Relaxed structures: Co3Au3Sn2

In Co3Au3Sn2, every Co atom was replaced by Ni, Cu or Pd. Each began in the structure of Co3Au3Sn2, and the atoms and the lattice relaxed within its symmetry.

Pd3Au3Sn2 (R-3m), held on the lattice of Co3Au3Sn2, relaxed in PBEsol (VASP) (doubtful):
{"group": "R-3m", "cell": {"a": 4.086, "c": 27.181}, "sites": [["Au", "3b", 0, 0, 0.5], ["Au", "6c", 0, 0, 0.1206], ["Pd", "3a", 0, 0, 0], ["Pd", "6c", 0, 0, 0.3723], ["Sn", "6c", 0, 0, 0.261]]}
